Relaxed structures: Pt4SSe4Te3

One point defect at a time was put into Pt4SSe4Te3: Pt-on-Se antisite (site 1 of 4); Pt vacancy (site 3 of 4); Pt vacancy (site 4 of 4). The perfect cell has 24 atoms. Its lattice was held, and the atoms relaxed.

Pt4SSe4Te3 (Pm), relaxed in r2SCAN+rVV10:
{"group": "Pm", "cell": {"a": 6.632, "b": 3.843, "c": 10.404, "beta": 90.19}, "sites": [["Pt", "1a", 0.0077, 0, 0.5083], ["Pt", "1a", 0.0092, 0, 0.9908], ["Pt", "1b", 0.4913, 0.5, 0.5131], ["Pt", "1b", 0.4919, 0.5, 0.9953], ["S", "1a", 0.3305, 0, 0.6259], ["Se", "1a", 0.3324, 0, 0.1212], ["Se", "1b", 0.1682, 0.5, 0.3875], ["Se", "1b", 0.1684, 0.5, 0.8657], ["Se", "1b", 0.8365, 0.5, 0.6277], ["Te", "1a", 0.6624, 0, 0.3796], ["Te", "1a", 0.6642, 0, 0.8597], ["Te", "1b", 0.8374, 0.5, 0.1251]]}

A neutral Pt-on-Se antisite (site 1 of 4) in Pt4SSe4Te3 (Pm), 24-atom cell, relaxed in r2SCAN+rVV10:
24
Lattice="-6.6317 3.8427 0.0091 6.6317 3.8427 -0.0091 0.0197 3.8427 -10.4037" pbc="T T T"
Pt 3.309 5.764 -10.384
Pt -3.307 5.764 -10.286
Se 2.223 7.629 -9.015
Se -4.409 7.742 -9.006
Te -1.036 9.607 -9.035
Te -0.882 5.764 -8.907
Pt 1.048 5.764 -6.76
Te -2.265 3.831 -6.504
Te -2.265 7.697 -6.504
Se -5.534 5.764 -6.429
Pt 0.033 3.842 -5.203
Pt 3.185 5.764 -5.167
Pt 0.033 7.686 -5.203
Pt -3.396 5.764 -5.127
S 2.141 3.888 -4.019
Se -1.058 5.764 -3.982
S 2.141 7.64 -4.019
Se 5.533 5.764 -3.916
Te -2.2 3.811 -1.351
Te 4.432 3.874 -1.36
Se 1.139 1.921 -1.337
Se 1.173 5.764 -1.294
Pt -6.536 3.843 -0.007
Pt 0.096 3.843 -0.016

A neutral Pt-on-Se antisite (site 1 of 4) in Pt4SSe4Te3 (Pm), 24-atom cell, relaxed in rVV10:
24
Lattice="-6.7807 3.9278 0.0167 6.7807 3.9278 -0.0167 0.032 3.9278 -10.4553" pbc="T T T"
Pt -3.375 5.892 -10.374
Se 2.287 7.802 -9.077
Se -4.494 7.909 -9.06
Te -1.046 9.819 -9.089
Te -0.875 5.892 -8.947
Pt 1.077 5.892 -6.8
Te -2.311 3.912 -6.512
Se -5.654 5.892 -6.451
Te -2.311 7.871 -6.512
Pt 0.047 3.928 -5.199
Pt 3.26 5.892 -5.159
Pt 0.047 7.855 -5.199
Pt -3.466 5.892 -5.117
S 2.196 3.975 -3.999
S 2.196 7.808 -3.999
Se -1.065 5.892 -3.95
Se 5.68 5.892 -3.886
Se 1.157 1.964 -1.392
Te -2.252 3.895 -1.402
Te 4.529 3.961 -1.419
Se 1.178 5.892 -1.36
Pt 3.362 1.964 -0.017
Pt -6.687 3.928 -0.029
Pt 0.094 3.928 -0.046

A neutral Pt vacancy (site 3 of 4) in Pt4SSe4Te3 (Pm), 24-atom cell, relaxed in r2SCAN+rVV10:
23
Lattice="-6.6317 3.8427 0.0091 6.6317 3.8427 -0.0091 0.0197 3.8427 -10.4037" pbc="T T T"
Pt 3.346 9.356 -10.397
Se -4.014 7.802 -9.555
Te -0.993 9.722 -9.185
Te -0.95 5.701 -9.104
Se 2.044 7.776 -8.948
Te -2.302 3.883 -6.424
Se 1.029 5.784 -6.358
Te -2.293 7.742 -6.423
Se -5.605 5.817 -6.335
Pt -0.019 3.899 -5.063
Pt 3.19 5.814 -5.058
Pt -0.007 7.722 -5.082
Pt -3.429 5.811 -5.045
S 2.145 3.886 -3.872
S 2.129 7.734 -3.895
Se -1.152 5.831 -3.842
Se 5.468 5.837 -3.788
Se 1.033 2.013 -1.532
Te -2.314 3.671 -1.393
Se 1.197 5.682 -1.411
Te 4.438 3.416 -1.076
Pt -6.322 3.876 -0.145
Pt -0.006 3.854 -0.112

A neutral Pt vacancy (site 3 of 4) in Pt4SSe4Te3 (Pm), 24-atom cell, relaxed in rVV10 (doubtful: this method may have relaxed the cell to another structure than the given one):
23
Lattice="-6.7807 3.9278 0.0167 6.7807 3.9278 -0.0167 0.032 3.9278 -10.4553" pbc="T T T"
Pt 3.364 9.719 -10.414
Se -4.327 7.943 -9.273
Te -1.234 9.915 -9.308
Te -1.018 5.892 -9.107
Se 2.073 8.07 -8.949
Te -2.285 3.934 -6.477
Se 1.143 5.815 -6.488
Te -2.267 7.885 -6.476
Se -5.669 5.875 -6.43
Pt 0.053 3.954 -5.12
Pt -3.447 5.909 -5.087
Pt 3.318 5.904 -5.103
Pt 0.074 7.839 -5.144
S 2.24 3.943 -3.912
S 2.233 7.863 -3.932
Se -1.115 5.948 -3.848
Se 5.663 5.965 -3.776
Se 1.124 2.031 -1.451
Te -2.279 3.717 -1.548
Se 1.174 5.891 -1.404
Te 4.436 3.616 -1.17
Pt -6.591 3.98 -0.071
Pt 0.005 3.958 -0.115

A neutral Pt vacancy (site 4 of 4) in Pt4SSe4Te3 (Pm), 24-atom cell, relaxed in r2SCAN+rVV10:
23
Lattice="-6.6317 3.8427 0.0091 6.6317 3.8427 -0.0091 0.0197 3.8427 -10.4037" pbc="T T T"
Se 2.211 7.66 -9.151
Se -4.41 7.678 -9.134
Te -1.067 9.571 -9.055
Te -1.112 5.753 -8.981
Se 0.891 5.881 -6.6
Te -2.192 3.691 -6.421
Se -5.498 5.712 -6.413
Te -2.488 7.895 -6.123
Pt 0.175 3.892 -5.231
Pt -3.347 5.617 -5.101
Pt 0.009 7.741 -5.082
S 2.456 3.899 -4.204
Se -1.034 5.72 -3.923
S 2.156 7.659 -3.939
Se -0.744 2.04 -3.747
Se 1.065 1.897 -1.392
Te -2.267 3.811 -1.442
Te 4.389 3.84 -1.434
Se 1.032 5.776 -1.406
Pt 0.03 3.824 -0.074
Pt 3.21 5.742 -0.057
Pt 3.259 1.902 -0.043
Pt 0.025 7.673 -0.034

A neutral Pt vacancy (site 4 of 4) in Pt4SSe4Te3 (Pm), 24-atom cell, relaxed in rVV10:
23
Lattice="-6.7807 3.9278 0.0167 6.7807 3.9278 -0.0167 0.032 3.9278 -10.4553" pbc="T T T"
Se 2.269 7.833 -9.183
Se -4.5 7.85 -9.158
Te -1.078 9.785 -9.071
Te -1.117 5.886 -8.988
Se 0.957 5.98 -6.644
Se -5.61 5.854 -6.477
Te -2.258 3.778 -6.431
Te -2.487 8.049 -6.215
Pt 0.185 3.966 -5.236
Pt -3.417 5.779 -5.11
Pt 0.051 7.902 -5.132
S 2.459 3.96 -4.166
Se -1.026 5.864 -3.91
S 2.228 7.859 -3.943
Se -0.758 2.054 -3.76
Te -2.331 3.897 -1.469
Te 4.464 3.928 -1.472
Se 1.069 1.94 -1.434
Se 1.045 5.901 -1.447
Pt 3.327 1.946 -0.051
Pt 0.021 3.915 -0.078
Pt 3.278 5.873 -0.057
Pt 0.015 7.841 -0.043
